Tetragonal Fe2GaSi from first principles

The starting structure is a calculated one from the Alexandria database (agm001120414).

Structure relaxed by PBEsol in the program VASP. Also run on that structure: the hybrid HSE06 (VASP). Relaxed separately: the machine-learned potential MACE-MPA-0 and r2SCAN (VASP).

Computing times, on virtual CPUs of a shared Intel Xeon server
Method | k-points | One run
PBEsol (VASP) | 13×13×7 | not given
r2SCAN (VASP) | 13×13×7 | not given
MS-B86bl (VASP) | 13×13×7 | not given
HSE06 (VASP) | 12×12×6 | not given
RPA@PBEsol (VASP) | n/a | not given
MACE-MPA-0 | n/a | under 1 s on 1 CPU
PBEsol+DMFT (w2dynamics) | 22×22×10 | 4.7 min on 8 CPUs
One run is the wall time to compute the 4-atom cell from scratch, at fixed geometry with those k-points, plus any analysis of its bands, orbitals and charges, which differs between methods. HSE06 (VASP) takes its exact exchange from every second k-point along each axis. The RPA's time for a cell covers about twenty starts of its program, on the primitive cell and several k-meshes, which count as one run. DMFT's k-points and times are for primitive cells, which can have fewer atoms, and one run covers its bands and all the iterations of its loop.

The Fermi velocity is from interpolated bands, which at times puts it 10 to 20% too low. HSE06 tends to make a metal's bands too wide and its moments too large, so a GGA is often nearer to measurement. The density of states is a broadened average over interpolated bands, and can be 20% or more from the value at the Fermi level itself. The spins were started parallel, and another order may lie lower.

The crystal is tetragonal (P4/mmm). Its primitive cell in extended XYZ format, in Å:
4
Lattice="2.771 0 0 0 2.771 0 0 0 5.6656" pbc="T T T"
Si 1.385 1.385 2.833
Fe 0 0 1.509
Fe 0 0 4.157
Ga 1.385 1.385 0

At 0 K, PBEsol finds no imaginary vibration at the zone centre. The RPA's numerical error is about 5 meV per atom in a crystal with a clear gap and 15 in one without (40 in a magnetic metal), or at times three times that, so it doesn't resolve smaller differences. Its formation energies count from magnetic elements whose own energies can be 0.1 to 0.2 eV per atom off. In RPA@PBEsol (VASP), at the PBEsol geometry and so with some strain energy, this crystal's formation energy from the elements is −0.209 eV/atom.

Property | PBEsol | HSE06 | MACE-MPA-0 | r2SCAN
Formation energy (eV/atom) | −0.414 | n/a | −0.275 | −0.074
Spin moment per atom (μB) | 0.04 | 0.00 | n/a | 0.05
Volume per atom (Å³) | 10.88 | n/a | 11.18 | 10.89
Bulk modulus (GPa) | 231 | n/a | 190 | n/a
Density of states at E_F (states/eV per atom) | 0.91 | 0.23 | n/a | 0.77
Shear modulus (GPa) | 122 | n/a | 97 | n/a
Debye temperature from elasticity (K) | 584 | n/a | 524 | n/a
Highest phonon at Γ (cm⁻¹) | 366 | n/a | 293 | n/a
Mean Fermi velocity (10⁵ m/s) | 2.6 | n/a | n/a | 2.8

It has no band gap in PBEsol, and the states at the Fermi level are mainly Fe d. It has none in HSE06 either. Dynamical mean-field theory (PBEsol+DMFT in w2dynamics; U = 6.6 eV and J = 0.82 eV on Fe d) describes the paramagnet at 600 K. Such results depend on U and J. The paramagnet is a Fermi liquid. It has a mass enhancement of 1.4 and no large unscreened d moment.